Relaxed structures: Mn2Ni5Si

In Mn2Ni5Si, one Mn atom in 8 was replaced by Fe, Co or Mo. All runs used one cell of 32 atoms, in which the atoms and the lattice relaxed.

Fe substituting for Mn in Mn2Ni5Si (Pbam), 1 in 8, spin-polarized, relaxed in r2SCAN:
32
Lattice="-4.9605 0.0067 -3.7122 4.9605 -0.0067 -3.7122 0.0133 -9.8054 0" pbc="T T T"
Ni 0.042 -9.787 -5.589
Ni 2.187 -7.43 -5.595
Ni -0.28 -7.309 -5.581
Si 0 -4.9 -5.569
Ni 2.476 -4.913 -5.572
Ni 0.29 -2.493 -5.568
Ni -2.191 -2.402 -5.565
Si -2.457 -0.006 -5.577
Ni -1.507 -8.727 -3.712
Ni 3.5 -8.724 -3.712
Mn 0.98 -8.465 -3.712
Fe -3.99 -8.443 -3.712
Mn -1.508 -6.239 -3.712
Mn 3.436 -6.246 -3.712
Ni -3.985 -6 -3.712
Ni 0.977 -5.992 -3.712
Ni -0.978 -3.818 -3.712
Ni 3.981 -3.829 -3.712
Mn -3.449 -3.553 -3.712
Mn 1.516 -3.565 -3.712
Mn 4.001 -1.352 -3.712
Mn -0.955 -1.334 -3.712
Ni 1.509 -1.081 -3.712
Ni -3.451 -1.04 -3.712
Si 0 -4.9 -1.856
Ni 2.476 -4.913 -1.853
Ni 0.29 -2.493 -1.856
Ni -2.191 -2.402 -1.859
Ni 0.042 -9.787 -1.835
Ni 2.187 -7.43 -1.83
Ni -0.28 -7.309 -1.843
Si -2.457 -0.006 -1.847

Fe substituting for Mn in Mn2Ni5Si (Pbam), 1 in 8, spin-polarized, relaxed in PBEsol:
32
Lattice="-4.9433 0.003 -3.6182 4.9433 -0.003 -3.6182 0.006 -9.8165 0" pbc="T T T"
Ni 0.016 -9.807 -5.44
Ni 2.277 -7.412 -5.442
Ni -0.183 -7.331 -5.442
Si 0.001 -4.907 -5.429
Ni 0.196 -2.488 -5.428
Ni -2.276 -2.417 -5.426
Si -2.47 0.001 -5.426
Ni -1.423 -8.693 -3.618
Ni 3.546 -8.692 -3.618
Fe -3.896 -8.491 -3.618
Mn 1.049 -8.499 -3.618
Mn -1.42 -6.225 -3.618
Mn 3.512 -6.225 -3.618
Ni -3.888 -6.047 -3.618
Ni 1.056 -6.036 -3.618
Ni -1.054 -3.782 -3.618
Ni 3.887 -3.785 -3.618
Mn -3.516 -3.589 -3.618
Mn 1.428 -3.592 -3.618
Mn -1.04 -1.312 -3.618
Mn 3.899 -1.321 -3.618
Ni -3.525 -1.105 -3.618
Ni 1.419 -1.123 -3.618
Ni 0.016 -9.807 -1.796
Ni 2.277 -7.412 -1.795
Ni -0.183 -7.331 -1.795
Ni -2.472 -4.91 -1.811
Si 0.001 -4.907 -1.807
Ni 2.471 -4.913 -1.807
Ni 0.196 -2.488 -1.809
Ni -2.276 -2.417 -1.811
Si -2.47 0.001 -1.811

Co substituting for Mn in Mn2Ni5Si (Pbam), 1 in 8, spin-polarized, relaxed in r2SCAN:
32
Lattice="-4.9598 0.0016 -3.6929 4.9598 -0.0016 -3.6929 0.003 -9.8172 0" pbc="T T T"
Ni 0.015 -9.807 -5.559
Ni 2.218 -7.427 -5.562
Ni -0.252 -7.318 -5.554
Si -2.484 -9.807 -5.53
Si 0 -4.907 -5.54
Ni 0.264 -2.497 -5.54
Ni -2.217 -2.404 -5.535
Ni -1.495 -8.72 -3.693
Ni 3.502 -8.736 -3.693
Co -3.967 -8.481 -3.693
Mn 0.99 -8.476 -3.693
Mn 3.446 -6.253 -3.693
Mn -1.482 -6.246 -3.693
Ni -3.973 -6.027 -3.693
Ni 0.995 -5.999 -3.693
Ni -0.997 -3.814 -3.693
Ni 3.961 -3.826 -3.693
Mn -3.468 -3.575 -3.693
Mn 1.497 -3.569 -3.693
Mn -0.977 -1.322 -3.693
Mn 3.97 -1.347 -3.693
Ni -3.481 -1.071 -3.693
Ni 1.491 -1.082 -3.693
Si -2.484 -9.807 -1.856
Ni -2.484 -4.913 -1.85
Ni -2.217 -2.404 -1.851
Ni 0.015 -9.807 -1.827
Ni 2.218 -7.427 -1.824
Ni -0.252 -7.318 -1.831
Si 0 -4.907 -1.846
Ni 2.476 -4.915 -1.843
Ni 0.264 -2.497 -1.846

Co substituting for Mn in Mn2Ni5Si (Pbam), 1 in 8, spin-polarized, relaxed in PBEsol:
32
Lattice="-4.9515 -0.0267 -3.5746 4.9515 0.0267 -3.5746 -0.0531 -9.8527 0" pbc="T T T"
Ni -0.074 -9.85 -5.376
Ni -0.158 -7.363 -5.39
Ni 2.298 -7.403 -5.375
Ni -2.497 -4.939 -5.361
Si -0.018 -4.932 -5.369
Ni 0.128 -2.498 -5.362
Ni -2.345 -2.439 -5.359
Si -2.579 -9.831 -5.312
Ni -1.402 -8.683 -3.575
Ni 3.54 -8.691 -3.575
Co -3.865 -8.621 -3.575
Mn 1.049 -8.534 -3.575
Mn -1.396 -6.246 -3.575
Mn 3.527 -6.219 -3.575
Ni -3.87 -6.132 -3.575
Ni 1.07 -6.06 -3.575
Ni -1.108 -3.791 -3.575
Ni 3.836 -3.759 -3.575
Mn -3.579 -3.653 -3.575
Mn 1.374 -3.602 -3.575
Mn -1.11 -1.297 -3.575
Mn 3.824 -1.279 -3.575
Ni -3.617 -1.2 -3.575
Ni 1.362 -1.127 -3.575
Si -2.579 -9.831 -1.837
Ni -0.074 -9.85 -1.773
Ni -0.158 -7.363 -1.76
Ni 2.298 -7.403 -1.774
Ni -2.497 -4.939 -1.788
Si -0.018 -4.932 -1.781
Ni 0.128 -2.498 -1.787
Ni -2.345 -2.439 -1.791

Mo substituting for Mn in Mn2Ni5Si (Pbam), 1 in 8, spin-polarized, relaxed in r2SCAN:
32
Lattice="-4.9894 -0.0106 -3.7109 4.9894 0.0106 -3.7109 -0.0211 -9.8705 0" pbc="T T T"
Ni -0.273 -7.353 -5.574
Ni 2.221 -7.436 -5.559
Si -0.017 -4.928 -5.563
Ni 2.474 -4.924 -5.564
Ni 0.263 -2.516 -5.565
Ni -2.232 -2.429 -5.568
Si -2.482 -0.017 -5.569
Ni -0.008 -0.007 -5.565
Ni -1.488 -8.776 -3.711
Ni 3.479 -8.774 -3.711
Mo -4.002 -8.532 -3.711
Mn 0.973 -8.522 -3.711
Mn -1.533 -6.269 -3.711
Mn 3.464 -6.257 -3.711
Ni -4.019 -6.028 -3.711
Ni 0.976 -6.025 -3.711
Ni -1.007 -3.845 -3.711
Ni 3.983 -3.834 -3.711
Mn -3.491 -3.597 -3.711
Mn 1.499 -3.584 -3.711
Mn -0.996 -1.367 -3.711
Mn 3.991 -1.349 -3.711
Ni -3.504 -1.121 -3.711
Ni 1.489 -1.087 -3.711
Ni 2.221 -7.436 -1.863
Si -0.017 -4.928 -1.859
Ni 2.474 -4.924 -1.858
Ni 0.263 -2.516 -1.857
Ni -2.232 -2.429 -1.854
Si -2.482 -0.017 -1.853
Ni -0.008 -0.007 -1.857
Ni -0.273 -7.353 -1.848

Mo substituting for Mn in Mn2Ni5Si (Pbam), 1 in 8, spin-polarized, relaxed in PBEsol:
32
Lattice="-4.9649 -0.015 -3.6329 4.9649 0.015 -3.6329 -0.0297 -9.8709 0" pbc="T T T"
Ni -2.299 -2.447 -5.456
Si -2.465 -0.03 -5.456
Ni -0.2 -7.356 -5.448
Ni 2.281 -7.419 -5.436
Si -0.02 -4.923 -5.44
Ni 2.46 -4.92 -5.445
Ni 0.18 -2.512 -5.445
Ni -0.008 -0.013 -5.443
Ni -1.412 -8.73 -3.633
Ni 3.516 -8.735 -3.633
Mo -3.926 -8.554 -3.633
Mn 1.033 -8.543 -3.633
Mn -1.47 -6.248 -3.633
Mn 3.516 -6.236 -3.633
Ni -3.939 -6.055 -3.633
Ni 1.037 -6.054 -3.633
Ni -1.079 -3.809 -3.633
Ni 3.893 -3.8 -3.633
Mn -3.545 -3.619 -3.633
Mn 1.418 -3.601 -3.633
Mn -1.073 -1.343 -3.633
Mn 3.905 -1.324 -3.633
Ni -3.56 -1.173 -3.633
Ni 1.412 -1.126 -3.633
Ni -0.2 -7.356 -1.818
Ni 2.281 -7.419 -1.83
Si -0.02 -4.923 -1.826
Ni 2.46 -4.92 -1.821
Ni 0.18 -2.512 -1.821
Ni -2.299 -2.447 -1.81
Si -2.465 -0.03 -1.81
Ni -0.008 -0.013 -1.823
